Relaxed structures: Hg2ZnTe3

The amount of Bi in Hg2ZnTe3 was varied, by putting it in place of one Te atom (next to 2 Hg and 2 Zn) in cells of 30 and 12 atoms. In each cell the atoms and the lattice relaxed.

Bi substituting for Te (next to 2 Hg and 2 Zn) in Hg2ZnTe3 (Imm2), 6.67% Bi, relaxed in r2SCAN (VASP):
30
Lattice="-6.8056 6.8159 -3.2223 -6.8056 -6.8159 -3.2223 -9.0564 0 6.4068" pbc="T T T"
Te -11.365 0 -4.977
Hg -11.365 -2.227 -3.204
Hg -11.365 2.227 -3.204
Te -13.658 -2.194 -1.545
Te -9.053 -2.168 -1.55
Te -4.488 -2.183 -1.503
Te -13.658 2.194 -1.545
Te -9.053 2.168 -1.55
Te -4.488 2.183 -1.503
Hg -13.586 -4.584 0.02
Hg -9.126 -4.574 -0.033
Zn -18.164 0 -0.012
Zn -13.722 0 -0.048
Zn -8.943 0 -0.02
Zn -4.519 0 -0.013
Hg -13.586 4.584 0.02
Hg -9.126 4.574 -0.033
Bi -11.345 0 1.227
Te -2.261 0 1.443
Te -15.917 0 1.454
Te -6.747 0 1.461
Te -15.88 -4.639 1.681
Te -11.335 -4.641 1.722
Te -15.88 4.639 1.681
Te -11.335 4.641 1.722
Hg -11.297 -2.074 3.087
Hg -11.297 2.074 3.087
Hg -15.792 -2.253 3.208
Hg -15.792 2.253 3.208
Zn -9.053 0 6.403

Bi substituting for Te (next to 2 Hg and 2 Zn) in Hg2ZnTe3 (Imm2), 16.7% Bi, relaxed in r2SCAN (VASP):
12
Lattice="2.2411 -6.8561 3.2012 -2.2411 -6.8561 -3.2012 4.5784 0 -6.4711" pbc="T T T"
Te 2.377 -9.078 -4.72
Te 2.377 -4.634 -4.72
Zn 2.39 -6.856 -3.288
Zn 6.659 -6.856 -3.277
Hg 2.287 -11.456 -3.125
Hg 2.287 -2.256 -3.125
Bi 0.025 -6.856 -1.928
Te 4.533 -6.856 -1.708
Te -0.026 -11.545 -1.489
Te -0.026 -2.167 -1.489
Hg -0.008 -9.002 -0.133
Hg -0.008 -4.71 -0.133
